Relaxed structures: Ge4Si

One point defect at a time was put into Ge4Si: Si vacancy; Si-on-Ge antisite (site 4 of 4); Si interstitial. The perfect cell has 30 atoms. Its lattice was held, and the atoms relaxed.

A neutral Si vacancy in Ge4Si (Imma), 30-atom cell, relaxed in PBEsol (GPAW):
29
Lattice="-3.9883 -3.9919 0 -7.9766 3.9919 0 -1.9941 -1.996 -14.034" pbc="T T T"
Ge -9.971 -2.994 -13.313
Ge -5.992 -2.988 -13.319
Ge -9.961 0.992 -13.319
Ge -7.979 -2.996 -11.851
Ge -3.988 -2.994 -11.854
Ge -7.975 1 -11.851
Ge -12.004 -1.006 -10.384
Ge -7.977 -0.998 -10.402
Ge -3.95 -0.99 -10.384
Ge -5.954 -1.052 -8.958
Ge -9.999 -0.944 -8.958
Ge -1.994 -0.998 -8.806
Si -5.982 0.998 -7.685
Si -5.886 -2.947 -7.409
Si -10.067 0.952 -7.409
Si -7.999 -3.003 -6.341
Si -7.955 1.007 -6.341
Ge -4.042 -1.246 -5.317
Ge -11.912 -0.75 -5.317
Ge -7.977 -0.998 -4.946
Ge -1.994 -0.998 -3.808
Ge -10.048 -0.958 -3.637
Ge -5.906 -1.038 -3.637
Ge -6.001 -3.041 -2.22
Ge -9.953 1.046 -2.22
Ge -5.982 0.998 -2.21
Ge -3.988 -2.994 -0.759
Ge -7.97 0.992 -0.746
Ge -3.995 1.003 -0.746

A neutral Si-on-Ge antisite (site 4 of 4) in Ge4Si (Imma), 30-atom cell, relaxed in PBEsol (GPAW):
30
Lattice="-3.9883 -3.9919 0 -7.9766 3.9919 0 -1.9941 -1.996 -14.034" pbc="T T T"
Ge -9.973 -2.992 -13.325
Ge -5.982 -2.994 -13.325
Ge -9.969 0.996 -13.325
Ge -7.979 -2.992 -11.895
Ge -3.986 -2.996 -11.895
Ge -7.977 0.998 -11.894
Ge -11.962 -0.999 -10.467
Ge -7.979 -0.997 -10.467
Ge -3.988 -0.998 -10.467
Ge -9.971 -0.998 -9.028
Ge -5.986 -1.002 -9.035
Ge -1.991 -0.994 -9.035
Si -5.982 -2.994 -7.655
Si -9.975 1.004 -7.662
Si -5.978 0.992 -7.662
Si -7.977 0.998 -6.363
Si -7.977 -3.025 -6.34
Si -3.988 -2.963 -6.34
Ge -11.969 -0.992 -4.993
Ge -7.972 -1.004 -4.993
Si -3.988 -0.998 -4.995
Ge -9.971 -0.998 -3.561
Ge -5.952 -0.998 -3.589
Ge -2.025 -0.998 -3.589
Ge -5.982 -2.994 -2.156
Ge -9.976 1.004 -2.148
Ge -5.977 0.992 -2.148
Ge -3.992 -2.997 -0.719
Ge -7.977 0.998 -0.724
Ge -3.984 1.001 -0.719

A neutral Si interstitial in Ge4Si (Imma), 30-atom cell, relaxed in PBEsol (GPAW):
31
Lattice="-3.9883 -3.9919 0 -7.9766 3.9919 0 -1.9941 -1.996 -14.034" pbc="T T T"
Ge -9.976 -2.995 -13.257
Ge -5.977 -2.986 -13.288
Ge -9.962 0.99 -13.262
Ge -7.966 -2.976 -11.868
Ge -3.995 -3.012 -11.866
Ge -7.98 1.003 -11.829
Ge -3.983 -0.997 -10.489
Ge -11.976 -0.988 -10.418
Ge -7.994 -1.002 -10.427
Ge -5.962 -0.983 -9.056
Ge -9.984 -1.002 -8.984
Ge -2.031 -0.991 -9.023
Si -6.006 -2.96 -7.648
Si -9.956 1.016 -7.633
Si -6.034 0.969 -7.635
Si -4.006 -3.144 -6.356
Si -8.027 -2.85 -6.359
Si -7.989 0.998 -6.282
Si -5.244 -1.031 -5.835
Ge -2.706 -0.973 -5.802
Ge -11.914 -1.039 -4.825
Ge -8.006 -0.961 -4.842
Ge -5.913 -0.998 -3.52
Ge -9.955 -0.997 -3.429
Ge -2.011 -1.015 -3.442
Ge -5.966 -2.983 -2.087
Ge -5.961 0.98 -2.071
Ge -9.971 0.99 -2.03
Ge -3.968 1.012 -0.659
Ge -3.996 -3.002 -0.638
Ge -7.957 0.988 -0.643
